Orthorhombic Ba2MnFeO5 from first principles

The starting structure is that of Sr2Fe2O5 (C2/m), with the Fe on one of its sites replaced by Mn, and Sr replaced by Ba.

VASP relaxed the atoms and the lattice in PBE+U, with PBE PAW potentials (O, Mn_pv, Fe_pv, Ba_sv_GW), a 520 eV cutoff, Gaussian smearing of 0.05 eV, U = 3.9 eV on Mn d, U = 5.3 eV on Fe d and 6×6×6 k-points along the computed cell's own vectors. r2SCAN was run once at that geometry, with no U, from the same starting spins. The spins are collinear and spin–orbit coupling is left out, so no moment has an orbital part. An atom's moment is the part within a sphere round it, so the atoms' moments needn't add up to the cell's. In a test, such moments on V to Ni lay typically 0.2 to 0.4 μB from measured ordered moments. In a test, a search of spin orders like the one below ended with antiparallel spins for three in four known antiferromagnets, and with parallel ones for seven in eight ferromagnets.

Computing times, on virtual CPUs of a shared server
Method | k-points | Work | Runs | Total CPU time
PBE+U (VASP) | 6×6×6 | 1 cell of 18 atoms, relaxed | 7 | 11 h
r2SCAN (VASP) | 6×6×6 | 1 cell of 18 atoms, fixed geometry | 1 | 3 h
A total includes any relaxation, mostly from another method's geometry, and further runs for band edges, spin states, other properties or references, whose cells and meshes can differ.

In a metal, r2SCAN tends to overstate moments. The PBE+U formation energy is against the pure elements, each relaxed by the same method but with no U on Mn or Fe. It includes the fitted corrections of Wang et al. (2021) that the Materials Project uses: −0.687 eV for each O, −1.668 eV for each Mn and −2.256 eV for each Fe. In a test on known compounds, such values lay typically 0.05 eV per atom from measured enthalpies, and over 0.18 in one case of ten. It doesn't show whether the crystal is stable against other compounds.

Net spin moment of the 18-atom cell: PBE+U gives 1.57 μB, r2SCAN gives 1.50 μB
Formation energy: PBE+U gives −2.403 eV/atom
Volume: PBE+U gives 15.67 Å³ per atom

In PBE+U the state given has antiparallel spins that don't cancel, and no gap or one of under 0.1 eV. Its spins started with sizes of 5 μB on Mn and 5 μB on Fe. The crystal was first relaxed from a start with parallel spins, and two other patterns of signs were then tried at that geometry. The lower lay 14 meV per atom of Fe or Mn below the first state, so it was relaxed in its turn and is the one given. The first had parallel spins, with a net moment of 18.00 μB for this cell. An order that wasn't tried may lie lower. The relaxation kept the symmetry of the atoms and their starting spins. Any distortions of under 0.02 Å were then averaged out. The crystal started in the space group C2/m and ended in Fmmm. That change may belong to this one state at 0 K, and need not be seen in a sample.

The crystal is orthorhombic (Fmmm). Its 18-atom cell in JSON:
{"lattice_angstrom": [[3.9663, -8.8112, -0.0238], [3.9663, 8.8112, -0.0238], [-3.9421, 0.0, 4.0603]], "species": ["O", "O", "O", "O", "O", "O", "O", "O", "O", "O", "Mn", "Mn", "Fe", "Fe", "Ba", "Ba", "Ba", "Ba"], "fractional": [[0.25, 0.75, 0.0], [0.7532, 0.2468, 0.5], [0.2468, 0.7532, 0.5], [0.75, 0.25, 0.0], [0.6389, 0.8407, 0.5], [0.3611, 0.1593, 0.5], [0.1593, 0.3611, 0.5], [0.8407, 0.6389, 0.5], [0.1661, 0.1661, 0.8322], [0.8339, 0.8339, 0.1678], [0.5, 0.0, 0.5], [0.0, 0.5, 0.5], [0.18, 0.18, 0.5], [0.82, 0.82, 0.5], [0.6033, 0.8794, 0.9827], [0.3967, 0.1206, 0.0173], [0.1206, 0.3967, 0.0173], [0.8794, 0.6033, 0.9827]]}

Spin moments in μB, in the same order of atoms:
PBE+U: 0.05 0.04 0.04 0.05 0.12 0.12 0.12 0.12 0.25 0.25 −3.98 −3.98 4.12 4.12 0.00 0.00 0.00 0.00
r2SCAN: 0.00 −0.02 −0.02 0.00 0.17 0.17 0.17 0.17 0.32 0.32 −3.82 −3.82 3.86 3.86 0.00 0.00 0.00 0.00